Monoclinic LiYI4 from first principles

LiYI4 was modelled from LiYI4 (P2/m) by rearranging the Li and Y atoms into a pattern of space group C2/m.

Structure relaxed by r2SCAN+D3(BJ) in the program VASP. Relaxed separately: the hybrid HSE06+D3 (VASP) and rev-vdW-DF2 (VASP).

Computing times, on virtual CPUs of a shared Intel Xeon server
Method | k-points | One run
r2SCAN+D3(BJ) (VASP) | 3×3×2 | not given
r2SCAN+D3(BJ) (GPAW) | 3×3×2 | 21 min on 8 CPUs
rev-vdW-DF2 (VASP) | 3×3×2 | not given
TM (VASP) | 3×3×2 | not given
HSE06+D3 (VASP) | 2×2×1 | not given
MN12-SX (VASP) | 2×2×1 | not given
One run is the wall time to compute the 24-atom cell from scratch, at fixed geometry with those k-points, plus any analysis of its bands, orbitals and charges, which differs between methods. Semilocal runs correct the energies, forces and stresses of HSE06+D3 (VASP) for a coarse k-mesh, and a single run's time leaves them out.

Spin-orbit coupling is left out of the properties listed below, though the crystal holds I. The formation energy's elemental references include the I2 molecule. HSE06+D3 (VASP): In tests on layered crystals, this functional mostly had a layer's own lattice within 1%, but put the layers 2 to 3% too far apart. The HSE06+D3 k-mesh is coarse, which can put its gap about 0.1 eV off.

data_LiYI4
_symmetry_space_group_name_H-M 'C2/m'
_symmetry_Int_Tables_number 12
_cell_length_a 17.306
_cell_length_b 8.592
_cell_length_c 12.095
_cell_angle_alpha 90
_cell_angle_beta 90.68
_cell_angle_gamma 90
loop_
_atom_site_label
_atom_site_fract_x
_atom_site_fract_y
_atom_site_fract_z
Li1 0.3594 0 0.29
Y1 0.1321 0 0.7308
Li2 0.25 0.25 0.5
Y2 0 0.2559 0
I1 0.1248 0 0.0014
I2 0.3625 0 0.5085
I3 0.624 0 0.0087
I4 0.1237 0 0.4931
I5 0.2543 0.2464 0.2403
I6 0.4982 0.252 0.2482

Band gap (eV): r2SCAN+D3(BJ) gives 1.46, HSE06+D3 gives 2.28, rev-vdW-DF2 gives 1.09
Formation energy (eV/atom): r2SCAN+D3(BJ) gives −1.759, rev-vdW-DF2 gives −1.628
Volume per atom (Å³): r2SCAN+D3(BJ) gives 37.46, HSE06+D3 gives 39.29, rev-vdW-DF2 gives 36.96
Harmonic-mean electron mass (m_e): r2SCAN+D3(BJ) gives 0.791, rev-vdW-DF2 gives 0.770

In r2SCAN+D3(BJ) the gap is indirect; the valence edge is mainly I p; the conduction edge is mainly Y d.

At 0 K, the machine-learned potential PET-OMat-S+D3(BJ) finds no imaginary vibration in a supercell of 48 atoms. In r2SCAN+D3(BJ) another ordering, of space group P-1, lies 45 meV/atom lower.